Hf2ZrSi2N5 (I4/mmm)

This crystal was built from Hf2ZrTi2N5 (I4/mmm; itself made from HfN by substitution) by replacing Ti by Si.

Method
Structure relaxed by PBE in the program VASP. Relaxed separately: the machine-learned potential PET-OMat-S.

Computing times, on virtual CPUs of a shared server
Method | k-points | One run
PBE (VASP) | 11×11×11 | 3.3 min on 2 CPUs
rSCAN (VASP) | 11×11×11 | 4.3 min on 4 CPUs
PET-OMat-S | n/a | under 1 s on 1 CPU
One run is the wall time to compute the 10-atom cell from scratch, at fixed geometry with those k-points, plus any analysis of its bands, orbitals and charges, which differs between methods.

A machine-learned potential finds that this structure, once disturbed, distorts and gains at least 263 meV per atom. The density of states is a broadened average over interpolated bands, and can be 20% or more from the value at the Fermi level itself.

Structure
{"space_group": "I4/mmm (No. 139)", "abc_angstrom": [3.171, 3.171, 21.809], "angles": [90, 90, 90], "sites": [["N", "2b", 0, 0, 0.5], ["N", "4e", 0, 0, 0.115], ["N", "4e", 0, 0, 0.2937], ["Si", "4e", 0, 0, 0.2047], ["Zr", "2a", 0, 0, 0], ["Hf", "4e", 0, 0, 0.3993]]}

Stability
At 0 K, PET-OMat-S finds it unstable, with imaginary vibration at the zone centre (down to 428i cm⁻¹).

Properties
Property | Method and value
Formation energy (eV/atom) | PBE gives −0.836, PET-OMat-S gives −0.915
Volume per atom (Å³) | PBE gives 10.96, PET-OMat-S gives 10.89
Density of states at E_F (states/eV per atom) | PBE gives 0.34

It has no band gap in PBE.